Computed properties of In5Cu (P-3m1)

This crystal was derived from Ag5Cu (P-3m1) by replacing Ag by In.

r2SCAN: meta-GGA DFT, gave the structure
HSE06: hybrid DFT, relaxed for itself

Computing times, on virtual CPUs of a shared AMD EPYC server
Method | k-points | One run
r2SCAN | 13×13×2 | 36 s on 1 CPU
r2SCAN+SOC | 13×13×2 | 59 s on 1 CPU
HSE06 | 11×11×2 | 33 s on 4 CPUs
One run is the wall time to compute the 6-atom cell from scratch, at fixed geometry with those k-points, plus any analysis of its bands, orbitals and charges, which differs between methods.

A machine-learned potential finds that this structure, once disturbed, distorts and gains at least 42 meV per atom. The plasma energy is the unscreened one, from the bands' slopes on the Fermi surface, which was sampled on a fine grid of its own, and not on the k-mesh. It is not the plasmon's energy, which is shifted by transitions between bands. Among metals that have been measured, Drude fits to optical data mostly come within 10% of such values for simple and noble metals. They are up to about 40% lower for transition metals and their compounds, and lower still for strongly correlated ones. The mean over directions is a root mean square. The product ρλ of resistivity and mean free path follows from the Fermi surface alone, which was sampled on a fine grid of its own, and not on the k-mesh. It assumes one mean free path λ for all electrons, and gives neither ρ nor λ by itself. The smaller it is, the less resistivity a thin film's or wire's surfaces add. As a guide to real films it is rough: among metals that have been measured, fits to resistivity against thickness match it for some, and are larger for most, at times tenfold. The mean over directions is a harmonic one. HSE06 tends to make a metal's bands too wide and its moments too large, so a GGA is often nearer to measurement.

The crystal is trigonal (P-3m1). Its primitive cell in extended XYZ format, in Å:
6
Lattice="3.4003 0 0 -1.7001 2.9447 0 0 0 14.1498" pbc="T T T"
Cu 0 0 0
In 0 0 7.075
In 0 1.963 1.856
In 1.7 0.982 12.294
In 0 1.963 9.708
In 1.7 0.982 4.442

At 0 K, HSE06 finds no imaginary vibration at the zone centre, though the machine-learned potential PET-MAD-S 1.6 finds it unstable, with imaginary vibration in a supercell of 24 atoms (down to 52i cm⁻¹). In r2SCAN it is unstable against its elements.

Method | Formation energy (eV/atom) | Volume per atom (Å³) | Drude plasma energy (mean over directions), in eV | Resistivity times mean free path, ρλ (mean over directions), in 10⁻¹⁶ Ω m²
r2SCAN | 0.059 | 23.61 | 9.42 | 7.99
HSE06 | 0.039 | 23.88 | n/a | n/a

It has no band gap in r2SCAN, and the states at the Fermi level are mainly In p and In s. It has none in HSE06 either.